Crystal record: AgAlSn (F-43m)

AgAlSn was built from PtAlSn (F-43m) by replacing Pt by Ag.

How was it computed?
The geometry is from r2SCAN (our DFT code, 500 eV cutoff) under symmetry constraints. Values from the hybrid HSE06 (our DFT code) follow a separate relaxation.

Computing times, on virtual CPUs of a shared AMD EPYC server
Method | k-points | One run
r2SCAN (our DFT code) | 10×10×10 | 17 s on 1 CPU
r2SCAN+rVV10 (our DFT code) | 10×10×10 | 14 s on 1 CPU
HSE06 (our DFT code) | 8×8×8 | 49 s on 2 CPUs
RPA@r2SCAN (VASP) | n/a | not given
One run is the wall time to compute the 3-atom cell from scratch, at fixed geometry with those k-points, plus any analysis of its bands, orbitals and charges, which differs between methods. The RPA's time for a cell covers about twenty starts of its program, on the primitive cell and several k-meshes, which count as one run.

The plasma energy is the unscreened one, from the bands' slopes on the Fermi surface, which was sampled on a fine grid of its own, and not on the k-mesh. It is not the plasmon's energy, which is shifted by transitions between bands. Among metals that have been measured, Drude fits to optical data mostly come within 10% of such values for simple and noble metals. They are up to about 40% lower for transition metals and their compounds, and lower still for strongly correlated ones. The resistivity is only the part that phonons cause in a perfect, ordered crystal, by the Boltzmann equation with harmonic phonons and no thermal expansion. ABINIT's is scaled to our DFT code's PBEsol plasma energy. In tests, half of 74 compounds measured 1.1 to 2 times r2SCAN's value, or 1.2 to 2.1 times PBEsol's, in part from their defects. A quarter measured more, carbides often several times as much, and a few about a third less than was computed. HSE06 tends to make a metal's bands too wide and its moments too large, so a GGA is often nearer to measurement.

What does the calculation predict?
Method | Formation energy (eV/atom) | Volume per atom (Å³) | Resistivity from phonons at 300 K (mean over directions), in μΩ cm | Drude plasma energy (mean over directions), in eV
r2SCAN | 0.112 | 21.88 | 17.23 | 6.99
HSE06 | 0.098 | 22.01 | n/a | n/a

It has no band gap in r2SCAN, and the states at the Fermi level are mainly Sn p and Al p. It has none in HSE06 either.

What is known of its stability?
At 0 K, r2SCAN finds no imaginary vibration in a supercell of 192 atoms. In r2SCAN it is unstable against its elements. The RPA's numerical error is about 5 meV per atom in a crystal with a clear gap and 15 in one without, or at times three times that, so it doesn't resolve smaller differences. In RPA@r2SCAN (VASP), at the r2SCAN geometry, this crystal's formation energy from the elements is 0.093 eV/atom.

Where are the atoms?
The crystal is cubic (F-43m). Its primitive cell in JSON:
{"lattice_angstrom": [[0.0, 3.2015, 3.2015], [3.2015, 0.0, 3.2015], [3.2015, 3.2015, 0.0]], "species": ["Al", "Sn", "Ag"], "fractional": [[0.75, 0.75, 0.75], [0.25, 0.25, 0.25], [0.0, 0.0, 0.0]]}